Relaxed structures: MgMoN2

In MgMoN2, one Mg atom in 8 was replaced by Ge or As. All runs used one cell of 32 atoms, in which the atoms and the lattice relaxed.

Ge substituting for Mg in MgMoN2 (P63/mmc), 1 in 8, relaxed in r2SCAN (our DFT code):
{"group": "P-3m1", "cell": {"a": 5.832, "c": 10.636}, "sites": [["Ge", "1a", 0, 0, 0], ["Mg", "1b", 0, 0, 0.5], ["Mg", "3e", 0, 0.5, 0], ["Mg", "3f", 0, 0.5, 0.5], ["Mo", "2d", "1/3", "2/3", 0.7441], ["Mo", "6i", 0.1669, 0.3338, 0.2518], ["N", "2d", "1/3", "2/3", 0.1283], ["N", "2d", "1/3", "2/3", 0.3728], ["N", "6i", 0.1662, 0.3323, 0.6258], ["N", "6i", 0.168, 0.3359, 0.8693]]}

Ge substituting for Mg in MgMoN2 (P63/mmc), 1 in 8, relaxed in PBEsol (our DFT code):
{"group": "P-3m1", "cell": {"a": 5.809, "c": 10.622}, "sites": [["Ge", "1a", 0, 0, 0], ["Mg", "1b", 0, 0, 0.5], ["Mg", "3e", 0, 0.5, 0], ["Mg", "3f", 0, 0.5, 0.5], ["Mo", "2d", "1/3", "2/3", 0.744], ["Mo", "6i", 0.1669, 0.3337, 0.2518], ["N", "2d", "1/3", "2/3", 0.1292], ["N", "2d", "1/3", "2/3", 0.3722], ["N", "6i", 0.166, 0.332, 0.6264], ["N", "6i", 0.1685, 0.3371, 0.8682]]}

Ge substituting for Mg in MgMoN2 (P63/mmc), 1 in 8, relaxed in AM05 (VASP):
{"group": "P-3m1", "cell": {"a": 5.799, "c": 10.611}, "sites": [["Ge", "1a", 0, 0, 0], ["Mg", "1b", 0, 0, 0.5], ["Mg", "3e", 0, 0.5, 0], ["Mg", "3f", 0, 0.5, 0.5], ["Mo", "2d", "1/3", "2/3", 0.7438], ["Mo", "6i", 0.1669, 0.3337, 0.2519], ["N", "2d", "1/3", "2/3", 0.1294], ["N", "2d", "1/3", "2/3", 0.372], ["N", "6i", 0.166, 0.332, 0.6265], ["N", "6i", 0.1687, 0.3375, 0.8678]]}

Ge substituting for Mg in MgMoN2 (P63/mmc), 1 in 8, relaxed in TM (VASP):
{"group": "P-3m1", "cell": {"a": 5.828, "c": 10.627}, "sites": [["Ge", "1a", 0, 0, 0], ["Mg", "1b", 0, 0, 0.5], ["Mg", "3e", 0, 0.5, 0], ["Mg", "3f", 0, 0.5, 0.5], ["Mo", "2d", "1/3", "2/3", 0.7437], ["Mo", "6i", 0.1668, 0.3337, 0.2516], ["N", "2d", "1/3", "2/3", 0.1274], ["N", "2d", "1/3", "2/3", 0.3736], ["N", "6i", 0.166, 0.3319, 0.6249], ["N", "6i", 0.1685, 0.337, 0.8701]]}

Ge substituting for Mg in MgMoN2 (P63/mmc), 1 in 8, relaxed in r2SCAN+D3(BJ) (our DFT code):
{"group": "P-3m1", "cell": {"a": 5.809, "c": 10.586}, "sites": [["Ge", "1a", 0, 0, 0], ["Mg", "1b", 0, 0, 0.5], ["Mg", "3e", 0, 0.5, 0], ["Mg", "3f", 0, 0.5, 0.5], ["Mo", "2d", "1/3", "2/3", 0.7441], ["Mo", "6i", 0.1669, 0.3337, 0.2517], ["N", "2d", "1/3", "2/3", 0.128], ["N", "2d", "1/3", "2/3", 0.3732], ["N", "6i", 0.1661, 0.3323, 0.6254], ["N", "6i", 0.1678, 0.3356, 0.8699]]}

Ge substituting for Mg in MgMoN2 (P63/mmc), 1 in 8, relaxed in HSE06 (our DFT code):
{"group": "P-3m1", "cell": {"a": 5.796, "c": 10.61}, "sites": [["Ge", "1a", 0, 0, 0], ["Mg", "1b", 0, 0, 0.5], ["Mg", "3e", 0, 0.5, 0], ["Mg", "3f", 0, 0.5, 0.5], ["Mo", "2d", "1/3", "2/3", 0.7439], ["Mo", "6i", 0.1669, 0.3338, 0.2519], ["N", "2d", "1/3", "2/3", 0.1295], ["N", "2d", "1/3", "2/3", 0.3718], ["N", "6i", 0.1661, 0.3321, 0.6266], ["N", "6i", 0.1687, 0.3374, 0.8677]]}

Ge substituting for Mg in MgMoN2 (P63/mmc), 1 in 8, relaxed in HISS (our DFT code):
{"group": "P-3m1", "cell": {"a": 5.773, "c": 10.578}, "sites": [["Ge", "1a", 0, 0, 0], ["Mg", "1b", 0, 0, 0.5], ["Mg", "3e", 0, 0.5, 0], ["Mg", "3f", 0, 0.5, 0.5], ["Mo", "2d", "1/3", "2/3", 0.7439], ["Mo", "6i", 0.1669, 0.3337, 0.2519], ["N", "2d", "1/3", "2/3", 0.1299], ["N", "2d", "1/3", "2/3", 0.3715], ["N", "6i", 0.1661, 0.3322, 0.6269], ["N", "6i", 0.1687, 0.3373, 0.8673]]}

As substituting for Mg in MgMoN2 (P63/mmc), 1 in 8, relaxed in r2SCAN (our DFT code):
{"group": "P-3m1", "cell": {"a": 5.831, "c": 10.648}, "sites": [["As", "1a", 0, 0, 0], ["Mg", "1b", 0, 0, 0.5], ["Mg", "3e", 0, 0.5, 0], ["Mg", "3f", 0, 0.5, 0.5], ["Mo", "2d", "1/3", "2/3", 0.7464], ["Mo", "6i", 0.1674, 0.3348, 0.2523], ["N", "2d", "1/3", "2/3", 0.1287], ["N", "2d", "1/3", "2/3", 0.3735], ["N", "6i", 0.1659, 0.3318, 0.8715], ["N", "6i", 0.1667, 0.3333, 0.6261]]}

As substituting for Mg in MgMoN2 (P63/mmc), 1 in 8, relaxed in PBEsol (our DFT code):
{"group": "P-3m1", "cell": {"a": 5.805, "c": 10.641}, "sites": [["As", "1a", 0, 0, 0], ["Mg", "1b", 0, 0, 0.5], ["Mg", "3e", 0, 0.5, 0], ["Mg", "3f", 0, 0.5, 0.5], ["Mo", "2d", "1/3", "2/3", 0.7466], ["Mo", "6i", 0.1674, 0.3348, 0.2525], ["N", "2d", "1/3", "2/3", 0.1296], ["N", "2d", "1/3", "2/3", 0.373], ["N", "6i", 0.1661, 0.3321, 0.8704], ["N", "6i", 0.1667, 0.3333, 0.6268]]}

As substituting for Mg in MgMoN2 (P63/mmc), 1 in 8, relaxed in AM05 (VASP):
{"group": "P-3m1", "cell": {"a": 5.794, "c": 10.627}, "sites": [["As", "1a", 0, 0, 0], ["Mg", "1b", 0, 0, 0.5], ["Mg", "3e", 0, 0.5, 0], ["Mg", "3f", 0, 0.5, 0.5], ["Mo", "2d", "1/3", "2/3", 0.7466], ["Mo", "6i", 0.1674, 0.3348, 0.2525], ["N", "2d", "1/3", "2/3", 0.1297], ["N", "2d", "1/3", "2/3", 0.3728], ["N", "6i", 0.1661, 0.3321, 0.8702], ["N", "6i", 0.1667, 0.3333, 0.6269]]}

As substituting for Mg in MgMoN2 (P63/mmc), 1 in 8, relaxed in TM (VASP):
{"group": "P-3m1", "cell": {"a": 5.826, "c": 10.647}, "sites": [["As", "1a", 0, 0, 0], ["Mg", "1b", 0, 0, 0.5], ["Mg", "3e", 0, 0.5, 0], ["Mg", "3f", 0, 0.5, 0.5], ["Mo", "2d", "1/3", "2/3", 0.7462], ["Mo", "6i", 0.1674, 0.3347, 0.2522], ["N", "2d", "1/3", "2/3", 0.1277], ["N", "2d", "1/3", "2/3", 0.3744], ["N", "6i", 0.1664, 0.3327, 0.8723], ["N", "6i", 0.1666, 0.3331, 0.6252]]}

As substituting for Mg in MgMoN2 (P63/mmc), 1 in 8, relaxed in r2SCAN+D3(BJ) (our DFT code):
{"group": "P-3m1", "cell": {"a": 5.809, "c": 10.596}, "sites": [["As", "1a", 0, 0, 0], ["Mg", "1b", 0, 0, 0.5], ["Mg", "3e", 0, 0.5, 0], ["Mg", "3f", 0, 0.5, 0.5], ["Mo", "2d", "1/3", "2/3", 0.7464], ["Mo", "6i", 0.1675, 0.3349, 0.2523], ["N", "2d", "1/3", "2/3", 0.1283], ["N", "2d", "1/3", "2/3", 0.3739], ["N", "6i", 0.1659, 0.3318, 0.872], ["N", "6i", 0.1666, 0.3333, 0.6258]]}

As substituting for Mg in MgMoN2 (P63/mmc), 1 in 8, relaxed in HSE06 (our DFT code):
{"group": "P-3m1", "cell": {"a": 5.815, "c": 10.545}, "sites": [["As", "1a", 0, 0, 0], ["Mg", "1b", 0, 0, 0.5], ["Mg", "3e", 0, 0.5, 0], ["Mg", "3f", 0, 0.5, 0.5], ["Mo", "2d", "1/3", "2/3", 0.7463], ["Mo", "6i", 0.1671, 0.3342, 0.2517], ["N", "2d", "1/3", "2/3", 0.1298], ["N", "2d", "1/3", "2/3", 0.3717], ["N", "6i", 0.1662, 0.3323, 0.8707], ["N", "6i", 0.1665, 0.333, 0.6275]]}
